Relaxed structures: LiVF3

Biaxial strain was applied to LiVF3 in the (0001) plane. Positive strain is tensile. The atoms and the rest of the lattice relaxed, so that the only stress is the imposed one.

LiVF3 (R-3), -1% biaxial strain in the (0001) plane, spin-polarized, relaxed in PBEsol (VASP):
{"group": "R-3", "cell": {"a": 4.78, "c": 15.191}, "sites": [["F", "18f", 0.0005, 0.682, 0.7533], ["Li", "6c", 0, 0, 0.1506], ["V", "6c", 0, 0, 0.3375]]}

LiVF3 (R-3), -0.5% biaxial strain in the (0001) plane, spin-polarized, relaxed in PBEsol (VASP):
{"group": "R-3", "cell": {"a": 4.804, "c": 15.132}, "sites": [["F", "18f", 0.0006, 0.6825, 0.7532], ["Li", "6c", 0, 0, 0.1501], ["V", "6c", 0, 0, 0.3377]]}

LiVF3 (R-3), +0.5% biaxial strain in the (0001) plane, spin-polarized, relaxed in PBEsol (VASP):
{"group": "R-3", "cell": {"a": 4.853, "c": 15.011}, "sites": [["F", "18f", 0.001, 0.3174, 0.753], ["Li", "6c", 0, 0, 0.149], ["V", "6c", 0, 0, 0.3381]]}

LiVF3 (R-3), +1% biaxial strain in the (0001) plane, spin-polarized, relaxed in PBEsol (VASP):
{"group": "R-3", "cell": {"a": 4.877, "c": 14.948}, "sites": [["F", "18f", 0.0011, 0.3171, 0.7528], ["Li", "6c", 0, 0, 0.1484], ["V", "6c", 0, 0, 0.3383]]}

LiVF3 (R-3), +1% biaxial strain in the (0001) plane, other dimensions held, spin-polarized, relaxed in PBEsol (VASP):
{"group": "R-3", "cell": {"a": 4.877, "c": 15.07}, "sites": [["F", "18f", 0.0006, 0.3168, 0.7525], ["Li", "6c", 0, 0, 0.1482], ["V", "6c", 0, 0, 0.3381]]}
